Relaxed structures: SnSe2

In strained SnSe2, one Sn atom in 8 was replaced by Nb, In or Bi. All runs used one cell of 24 atoms, in which the atoms and the lattice normal to the strained plane relaxed.

SnSe2 (P63mc), under -3% of biaxial strain in the (0001) plane, relaxed in PBE+D3(BJ) (VASP):
{"group": "P6_3mc", "cell": {"a": 3.724, "c": 12.335}, "sites": [["Se", "2a", 0, 0, 0.0075], ["Se", "2b", "1/3", "2/3", 0.7426], ["Sn", "2b", "1/3", "2/3", 0.3749]]}

Nb substituting for Sn in SnSe2 (P63mc), under -3% of biaxial strain in the (0001) plane, 1 in 8, spin-polarized, relaxed in PBE+D3(BJ) (VASP):
{"group": "P3m1", "cell": {"a": 7.448, "c": 12.232}, "sites": [["Nb", "1a", 0, 0, 0.6521], ["Se", "1a", 0, 0, 0.2568], ["Se", "1b", "1/3", "2/3", 0.4882], ["Se", "1b", "1/3", "2/3", 0.9908], ["Se", "1c", "2/3", "1/3", 0.7581], ["Se", "3d", 0.165, 0.33, 0.7578], ["Se", "3d", 0.3045, 0.1523, 0.497], ["Se", "3d", 0.3333, 0.1667, 0.9899], ["Se", "3d", 0.5005, 0.001, 0.2575], ["Sn", "1c", "2/3", "1/3", 0.1235], ["Sn", "3d", 0.1669, 0.3337, 0.1243], ["Sn", "3d", 0.5036, 0.0072, 0.6168]]}

In substituting for Sn in SnSe2 (P63mc), under -3% of biaxial strain in the (0001) plane, 1 in 8, spin-polarized, relaxed in PBE+D3(BJ) (VASP):
{"group": "P3m1", "cell": {"a": 7.448, "c": 12.323}, "sites": [["In", "1a", 0, 0, 0.625], ["Se", "1a", 0, 0, 0.2587], ["Se", "1b", "1/3", "2/3", 0.4906], ["Se", "1b", "1/3", "2/3", 0.992], ["Se", "1c", "2/3", "1/3", 0.7586], ["Se", "3d", 0.1689, 0.3377, 0.7584], ["Se", "3d", 0.3329, 0.1664, 0.9921], ["Se", "3d", 0.3373, 0.1687, 0.4909], ["Se", "3d", 0.5003, 0.0005, 0.2583], ["Sn", "1c", "2/3", "1/3", 0.1251], ["Sn", "3d", 0.167, 0.334, 0.1255], ["Sn", "3d", 0.5, 0.0001, 0.6248]]}

Bi substituting for Sn in SnSe2 (P63mc), under -3% of biaxial strain in the (0001) plane, 1 in 8, relaxed in PBE+D3(BJ) (VASP):
{"group": "P3m1", "cell": {"a": 7.448, "c": 12.337}, "sites": [["Bi", "1a", 0, 0, 0.6254], ["Se", "1a", 0, 0, 0.2583], ["Se", "1b", "1/3", "2/3", 0.4912], ["Se", "1b", "1/3", "2/3", 0.9936], ["Se", "1c", "2/3", "1/3", 0.7562], ["Se", "3d", 0.1742, 0.3483, 0.7614], ["Se", "3d", 0.3334, 0.1667, 0.993], ["Se", "3d", 0.3475, 0.1738, 0.4873], ["Se", "3d", 0.5001, 0.0002, 0.2583], ["Sn", "1c", "2/3", "1/3", 0.1257], ["Sn", "3d", 0.0001, 0.5001, 0.6241], ["Sn", "3d", 0.1665, 0.3329, 0.1259]]}
